Relaxed structures: Cs2TeO3

In Cs2TeO3, one Te atom in 6 was replaced by Ga, Sb or Bi. All runs used one cell of 36 atoms, in which the atoms and the lattice relaxed.

Cs2TeO3 (P3), relaxed in r2SCAN (VASP):
{"group": "P3", "cell": {"a": 6.8, "c": 7.984}, "sites": [["Cs", "1a", 0, 0, 0.5], ["Cs", "1a", 0, 0, 0], ["Cs", "1b", "1/3", "2/3", 0.8642], ["Cs", "1c", "2/3", "1/3", 0.1359], ["O", "3d", 0.1442, 0.7527, 0.2324], ["O", "3d", 0.3915, 0.2475, 0.7676], ["Te", "1b", "1/3", "2/3", 0.3381], ["Te", "1c", "2/3", "1/3", 0.6619]]}

Cs2TeO3 (started in P3), relaxed in PBEsol (Quantum ESPRESSO):
{"group": "P321", "cell": {"a": 6.755, "c": 7.859}, "sites": [["Cs", "1a", 0, 0, 0], ["Cs", "1b", 0, 0, 0.5], ["Cs", "2d", "1/3", "2/3", 0.1348], ["O", "6g", 0.1321, 0.3879, 0.7672], ["Te", "2d", "1/3", "2/3", 0.6603]]}

Ga substituting for Te in Cs2TeO3 (P3), 1 in 6, spin-polarized, relaxed in r2SCAN (VASP):
{"group": "R3", "cell": {"a": 11.76, "c": 24.041}, "sites": [["Cs", "3a", 0, 0, 0.2776], ["Cs", "3a", 0, 0, 0.6197], ["Cs", "3a", 0, 0, 0.9547], ["Cs", "9b", 0.0038, 0.6781, 0.3345], ["Cs", "9b", 0.0039, 0.6759, 0.4999], ["Cs", "9b", 0.0175, 0.3353, 0.7133], ["Ga", "3a", 0, 0, 0.4245], ["O", "9b", 0.0213, 0.8707, 0.0768], ["O", "9b", 0.0235, 0.8726, 0.7431], ["O", "9b", 0.0319, 0.4856, 0.2597], ["O", "9b", 0.0333, 0.4905, 0.5897], ["O", "9b", 0.0373, 0.4885, 0.9198], ["O", "9b", 0.076, 0.9021, 0.4196], ["Te", "3a", 0, 0, 0.1118], ["Te", "3a", 0, 0, 0.7785], ["Te", "9b", 0.0043, 0.3373, 0.5547]]}

Ga substituting for Te in Cs2TeO3 (P3), 1 in 6, spin-polarized, relaxed in PBEsol (Quantum ESPRESSO):
{"group": "R3", "cell": {"a": 11.664, "c": 23.706}, "sites": [["Cs", "3a", 0, 0, 0.2768], ["Cs", "3a", 0, 0, 0.6217], ["Cs", "3a", 0, 0, 0.9554], ["Cs", "9b", 0.0034, 0.6782, 0.3344], ["Cs", "9b", 0.0038, 0.6784, 0.4995], ["Cs", "9b", 0.015, 0.334, 0.7136], ["Ga", "3a", 0, 0, 0.4233], ["O", "9b", 0.0271, 0.8717, 0.7438], ["O", "9b", 0.0288, 0.8721, 0.0768], ["O", "9b", 0.038, 0.4904, 0.2609], ["O", "9b", 0.04, 0.4965, 0.589], ["O", "9b", 0.0441, 0.4938, 0.9191], ["O", "9b", 0.077, 0.9015, 0.4189], ["Te", "3a", 0, 0, 0.1122], ["Te", "3a", 0, 0, 0.7796], ["Te", "9b", 0.0051, 0.3372, 0.5544]]}

Sb substituting for Te in Cs2TeO3 (P3), 1 in 6, spin-polarized, relaxed in r2SCAN (VASP):
{"group": "R3", "cell": {"a": 11.805, "c": 23.954}, "sites": [["Cs", "3a", 0, 0, 0.2878], ["Cs", "3a", 0, 0, 0.6215], ["Cs", "3a", 0, 0, 0.9531], ["Cs", "9b", 0.0019, 0.6667, 0.1667], ["Cs", "9b", 0.0024, 0.668, 0.9998], ["Cs", "9b", 0.0066, 0.3378, 0.3789], ["O", "9b", 0.0252, 0.8739, 0.7439], ["O", "9b", 0.0353, 0.4883, 0.2568], ["O", "9b", 0.0364, 0.4875, 0.923], ["O", "9b", 0.0379, 0.4897, 0.5885], ["O", "9b", 0.0384, 0.8828, 0.4104], ["O", "9b", 0.0461, 0.8792, 0.0791], ["Sb", "3a", 0, 0, 0.1086], ["Te", "3a", 0, 0, 0.4456], ["Te", "3a", 0, 0, 0.7792], ["Te", "9b", 0.001, 0.3335, 0.5542]]}

Sb substituting for Te in Cs2TeO3 (P3), 1 in 6, spin-polarized, relaxed in PBEsol (Quantum ESPRESSO):
{"group": "R3", "cell": {"a": 11.718, "c": 23.584}, "sites": [["Cs", "3a", 0, 0, 0.2882], ["Cs", "3a", 0, 0, 0.6219], ["Cs", "3a", 0, 0, 0.9527], ["Cs", "9b", 0.0023, 0.6679, 0.1667], ["Cs", "9b", 0.0033, 0.6694, 0.9999], ["Cs", "9b", 0.0083, 0.339, 0.3788], ["O", "9b", 0.0294, 0.8734, 0.744], ["O", "9b", 0.0415, 0.4938, 0.2567], ["O", "9b", 0.0421, 0.492, 0.9235], ["O", "9b", 0.0437, 0.8833, 0.4107], ["O", "9b", 0.0445, 0.4948, 0.5877], ["O", "9b", 0.0528, 0.882, 0.0791], ["Sb", "3a", 0, 0, 0.1086], ["Te", "3a", 0, 0, 0.4463], ["Te", "3a", 0, 0, 0.7798], ["Te", "9b", 0.0006, 0.3348, 0.2204]]}

Bi substituting for Te in Cs2TeO3 (P3), 1 in 6, spin-polarized, relaxed in r2SCAN (VASP):
{"group": "R3", "cell": {"a": 11.827, "c": 23.918}, "sites": [["Bi", "3a", 0, 0, 0.4472], ["Cs", "3a", 0, 0, 0.2894], ["Cs", "3a", 0, 0, 0.6227], ["Cs", "3a", 0, 0, 0.9549], ["Cs", "9b", 0.0018, 0.6619, 0.4998], ["Cs", "9b", 0.0021, 0.6715, 0.6659], ["Cs", "9b", 0.0033, 0.33, 0.0455], ["O", "9b", 0.0247, 0.8738, 0.0772], ["O", "9b", 0.0381, 0.4868, 0.591], ["O", "9b", 0.0395, 0.4911, 0.9223], ["O", "9b", 0.0407, 0.8696, 0.4116], ["O", "9b", 0.0424, 0.4902, 0.2537], ["O", "9b", 0.0466, 0.889, 0.7439], ["Te", "3a", 0, 0, 0.1125], ["Te", "3a", 0, 0, 0.7791], ["Te", "9b", 0.0007, 0.3316, 0.2205]]}

Bi substituting for Te in Cs2TeO3 (P3), 1 in 6, spin-polarized, relaxed in PBEsol (Quantum ESPRESSO):
{"group": "R3", "cell": {"a": 11.741, "c": 23.554}, "sites": [["Bi", "3a", 0, 0, 0.1136], ["Cs", "3a", 0, 0, 0.2898], ["Cs", "3a", 0, 0, 0.6221], ["Cs", "3a", 0, 0, 0.9559], ["Cs", "9b", 0.0014, 0.6723, 0.3328], ["Cs", "9b", 0.0022, 0.6624, 0.1665], ["Cs", "9b", 0.0036, 0.3424, 0.3787], ["O", "9b", 0.0273, 0.8725, 0.744], ["O", "9b", 0.0435, 0.4915, 0.258], ["O", "9b", 0.0446, 0.8697, 0.0781], ["O", "9b", 0.0455, 0.4961, 0.5885], ["O", "9b", 0.0479, 0.4948, 0.9201], ["O", "9b", 0.0551, 0.8923, 0.4108], ["Te", "3a", 0, 0, 0.4463], ["Te", "3a", 0, 0, 0.7799], ["Te", "9b", 0.0001, 0.3313, 0.8867]]}
